FeCo3Ni2 (P3m1)

FeCo3Ni2 was derived from FeCo3Pd2 (P3m1; itself made from Co by substitution) by replacing Pd by Ni.

Method
The geometry is from PBEsol (VASP, 450 eV cutoff) under symmetry constraints. Values from the machine-learned potential PET-OMat-S follow a separate relaxation.

Computing times, on virtual CPUs of a shared server
Method | k-points | One run
PBEsol (VASP) | 14×14×1 | 2.9 min on 6 CPUs
PET-OMat-S | n/a | under 1 s on 1 CPU
One run is the wall time to compute the 12-atom cell from scratch, at fixed geometry with those k-points, plus any analysis of its bands, orbitals and charges, which differs between methods.

The density of states is a broadened average over interpolated bands, and can be 20% or more from the value at the Fermi level itself. The spins were started parallel, and another order may lie lower.

Structure
Trigonal, P3m1 (No. 156), with a = 2.454 Å, c = 24.055 Å
Fe 1b (1/3, 2/3, 0.3752), 1c (2/3, 1/3, 0.9582)
Co 1b (1/3, 2/3, 0.0433), 1c (2/3, 1/3, 0.1258), 1b (1/3, 2/3, 0.2072), 1b (1/3, 2/3, 0.7088), 1c (2/3, 1/3, 0.7904), 1b (1/3, 2/3, 0.8729)
Ni 1c (2/3, 1/3, 0.2908), 1c (2/3, 1/3, 0.4585), 1b (1/3, 2/3, 0.5426), 1c (2/3, 1/3, 0.6264)

Stability
At 0 K, PET-OMat-S finds no imaginary vibration at the zone centre.

Properties
Formation energy (eV/atom): PBEsol gives 0.017, PET-OMat-S gives 0.011
Spin moment per atom (μB): PBEsol gives 1.36
Volume per atom (Å³): PBEsol gives 10.45, PET-OMat-S gives 10.85
Bulk modulus (GPa): PET-OMat-S gives 145
Density of states within 0.4 eV of E_F (states/eV per atom): PBEsol gives 1.18

It has no band gap in PBEsol, and the states at the Fermi level are mainly Co d and Ni d. In Quantum ESPRESSO, PBEsol gives a spin moment per atom of 1.15 μB.